Relaxed structures: GaAl4P5

In GaAl4P5, a fraction x of the Ga atoms was replaced by In. Every composition used one cell of 20 atoms with 2 of these sites, and the atoms and the lattice relaxed.

InGaAl8P10 (Pm), relaxed in r2SCAN (VASP):
{"group": "Pm", "cell": {"a": 6.752, "b": 3.902, "c": 16.054, "beta": 98.04}, "sites": [["Al", "1a", 0.0031, 0, 0.0015], ["Al", "1a", 0.1968, 0, 0.5979], ["Al", "1a", 0.3999, 0, 0.2026], ["Al", "1a", 0.7998, 0, 0.3973], ["Al", "1b", 0.2991, 0.5, 0.4004], ["Al", "1b", 0.4979, 0.5, 0.0046], ["Al", "1b", 0.7018, 0.5, 0.5952], ["Al", "1b", 0.9008, 0.5, 0.1995], ["Ga", "1b", 0.1005, 0.5, 0.7998], ["In", "1a", 0.5999, 0, 0.801], ["P", "1a", 0.0523, 0, 0.1508], ["P", "1a", 0.2342, 0, 0.7467], ["P", "1a", 0.449, 0, 0.3514], ["P", "1a", 0.6524, 0, 0.96], ["P", "1a", 0.8496, 0, 0.5458], ["P", "1b", 0.1499, 0.5, 0.95], ["P", "1b", 0.3498, 0.5, 0.5502], ["P", "1b", 0.5491, 0.5, 0.1536], ["P", "1b", 0.7637, 0.5, 0.7429], ["P", "1b", 0.9505, 0.5, 0.3487]]}

InAl4P5 (Cm), relaxed in PBE (VASP):
{"group": "Cm", "cell": {"a": 6.842, "b": 3.96, "c": 16.314, "beta": 97.97}, "sites": [["Al", "2a", 0.0024, 0, 0.0073], ["Al", "2a", 0.1977, 0, 0.5923], ["Al", "2a", 0.2992, 0.5, 0.3975], ["Al", "2a", 0.401, 0, 0.2025], ["In", "2a", 0.1003, 0.5, 0.8013], ["P", "2a", 0.0517, 0, 0.1549], ["P", "2a", 0.1533, 0.5, 0.9604], ["P", "2a", 0.2459, 0, 0.7386], ["P", "2a", 0.3485, 0.5, 0.5451], ["P", "2a", 0.4499, 0, 0.35]]}

InAl4P5 (Cm), relaxed in r2SCAN (VASP):
{"group": "Cm", "cell": {"a": 6.798, "b": 3.933, "c": 16.211, "beta": 97.98}, "sites": [["Al", "2a", 0.0024, 0, 0.0071], ["Al", "2a", 0.1976, 0, 0.5924], ["Al", "2a", 0.2989, 0.5, 0.3976], ["Al", "2a", 0.401, 0, 0.2025], ["In", "2a", 0.1007, 0.5, 0.8013], ["P", "2a", 0.0516, 0, 0.1548], ["P", "2a", 0.1533, 0.5, 0.9601], ["P", "2a", 0.2463, 0, 0.7388], ["P", "2a", 0.3484, 0.5, 0.5452], ["P", "2a", 0.4496, 0, 0.3501]]}
